Relaxed structures: NaSb

A uniaxial stress strained NaSb along [100]. Positive strain is tensile. The atoms and the rest of the lattice relaxed, so that the only stress is the imposed one.

NaSb (P21/c), -3% uniaxial strain along [100], relaxed in PBE (VASP):
{"group": "P2_1/c", "cell": {"a": 6.593, "b": 6.457, "c": 12.502, "beta": 115.35}, "sites": [["Na", "4e", 0.2314, 0.1694, 0.548], ["Na", "4e", 0.2326, 0.5901, 0.331], ["Sb", "4e", 0.2915, 0.6675, 0.6068], ["Sb", "4e", 0.3034, 0.0841, 0.301]]}

NaSb (P21/c), -1.5% uniaxial strain along [100], relaxed in PBE (VASP):
{"group": "P2_1/c", "cell": {"a": 6.695, "b": 6.432, "c": 12.522, "beta": 116.21}, "sites": [["Na", "4e", 0.2308, 0.5922, 0.3292], ["Na", "4e", 0.232, 0.1676, 0.5459], ["Sb", "4e", 0.2908, 0.6655, 0.6056], ["Sb", "4e", 0.3056, 0.0877, 0.3]]}

NaSb (P21/c), +1.5% uniaxial strain along [100], relaxed in PBE (VASP):
{"group": "P2_1/c", "cell": {"a": 6.899, "b": 6.388, "c": 12.562, "beta": 118.08}, "sites": [["Na", "4e", 0.2287, 0.5967, 0.3245], ["Na", "4e", 0.232, 0.1641, 0.54], ["Sb", "4e", 0.2889, 0.6621, 0.6024], ["Sb", "4e", 0.3095, 0.0946, 0.2974]]}

NaSb (P21/c), +3% uniaxial strain along [100], relaxed in PBE (VASP):
{"group": "P2_1/c", "cell": {"a": 7.001, "b": 6.364, "c": 12.593, "beta": 118.96}, "sites": [["Na", "4e", 0.2283, 0.6038, 0.3235], ["Na", "4e", 0.2325, 0.1599, 0.5372], ["Sb", "4e", 0.2874, 0.6585, 0.6013], ["Sb", "4e", 0.3107, 0.1029, 0.2957]]}

NaSb (P21/c), +3% uniaxial strain along [100], other dimensions held, relaxed in PBE (VASP):
{"group": "P2_1/c", "cell": {"a": 7.001, "b": 6.409, "c": 12.626, "beta": 117.92}, "sites": [["Na", "4e", 0.2277, 0.5984, 0.3247], ["Na", "4e", 0.2316, 0.1646, 0.5408], ["Sb", "4e", 0.2917, 0.663, 0.6039], ["Sb", "4e", 0.3115, 0.0961, 0.2973]]}
